Tetragonal CoNiAl2 from first principles

CoNiAl2 was modelled from CoCuAl2 (P4mm; itself made from Al by substitution) by replacing Cu by Ni.

Method
The geometry is from PBEsol (VASP, 500 eV cutoff) under symmetry constraints. Values from the machine-learned potential MACE-MPA-0 follow a separate relaxation.

Computing times, on virtual CPUs of a shared server
Method | k-points | One run
PBEsol (VASP) | 13×13×8 | 4.9 min on 1 CPU
MACE-MPA-0 | n/a | under 1 s on 1 CPU
One run is the wall time to compute the 4-atom cell from scratch, at fixed geometry with those k-points, plus any analysis of its bands, orbitals and charges, which differs between methods.

A machine-learned potential finds that this structure, once disturbed, distorts and gains at least 36 meV per atom. The density of states is a broadened average over interpolated bands, and can be 20% or more from the value at the Fermi level itself. The Fermi velocity is from interpolated bands, which at times puts it 10 to 20% too low. Bulk CoNiAl2 was computed with parallel spins. At its relaxed geometry under PBEsol, the lower of two antiparallel starts ends within 15 meV per magnetic atom, so the true order is left open.

Structure
The crystal is tetragonal, P4mm (No. 99), with a = 3.039 Å, c = 5.272 Å. Its sites are Al 1a (0, 0, 0.035), 1b (1/2, 1/2, 0.717); Co 1b (1/2, 1/2, 0.232); Ni 1a (0, 0, 0.516).

Properties
Property | Method and value
Formation energy (eV/atom) | PBEsol gives −0.327, MACE-MPA-0 gives −0.365
Spin moment per atom (μB) | PBEsol gives 0.16
Volume per atom (Å³) | PBEsol gives 12.17, MACE-MPA-0 gives 12.40
Density of states at E_F (states/eV per atom) | PBEsol gives 0.70
Mean Fermi velocity (10⁵ m/s) | PBEsol gives 3.3

It has no band gap in PBEsol, and the states at the Fermi level are mainly Co d and Ni d. The force field EAM has no result, as it relaxes the parent to another structure.

Experiment
A sample of this composition has been made, with a cell that fits Pm-3m (Muralikrishna et al., 2020).

Stability
At 0 K, MACE-MPA-0 finds it unstable against strain.